Computed properties of H12CuPbN2O6 (P-1)

This crystal was derived from H12CuSnN2O6 (P-1) by replacing Sn by Pb.

How was it computed?
The geometry is from r2SCAN+D3(BJ) (VASP, 520 eV cutoff) under symmetry constraints. Single-point runs followed with the hybrid HSE06 (VASP). Values from rev-vdW-DF2 (VASP) follow a separate relaxation.

Computing times, on virtual CPUs of a shared Intel Xeon server
Method | k-points | One run
r2SCAN+D3(BJ) (VASP) | 5×4×3 | not given
r2SCAN+D3(BJ) (GPAW) | 5×4×3 | 8.6 min on 8 CPUs
rev-vdW-DF2 (VASP) | 5×4×3 | not given
r2SCAN (GPAW) | 5×4×3 | 7.8 min on 8 CPUs
HSE06 (VASP) | 3×2×2 | not given
One run is the wall time to compute the 22-atom cell from scratch, at fixed geometry with those k-points, plus any analysis of its bands, orbitals and charges, which differs between methods.

Spin-orbit coupling is left out of the properties listed below, though the crystal holds Pb. The spins were started parallel, and another order may lie lower.

What does the calculation predict?
Method | Band gap (eV) | Formation energy (eV/atom) | Spin moment per atom (μB) | Volume per atom (Å³)
r2SCAN+D3(BJ) | 1.45 | −0.803 | 0.05 | 7.78
HSE06 | 3.02 | n/a | 0.05 | n/a
rev-vdW-DF2 | 0.63 | −0.756 | 0.05 | 8.06

In r2SCAN+D3(BJ) the valence edge is mainly Cu d and O p; the conduction edge is mainly O p and Pb s.

What is known of its stability?
At 0 K, the machine-learned potential SevenNet-0+D3(BJ) finds no imaginary vibration in a supercell of 44 atoms.

Where are the atoms?
data_H12CuPbN2O6
_symmetry_space_group_name_H-M 'P-1'
_symmetry_Int_Tables_number 2
_cell_length_a 4.797
_cell_length_b 5.685
_cell_length_c 6.701
_cell_angle_alpha 69.6
_cell_angle_beta 89.86
_cell_angle_gamma 87.16
loop_
_atom_site_label
_atom_site_fract_x
_atom_site_fract_y
_atom_site_fract_z
H1 0.4036 0.0096 0.7354
H2 0.2392 0.349 0.1258
H3 0.4248 0.6977 0.057
H4 0.1479 0.5319 0.6578
H5 0.5707 0.3088 0.3747
H6 0.2743 0.657 0.4182
N1 0.2395 0.6869 0.5592
O1 0.2241 0.1081 0.6952
O2 0.3021 0.176 0.1374
O3 0.2471 0.6523 0.1316
Cu1 0 0 0.5
Pb1 0 0 0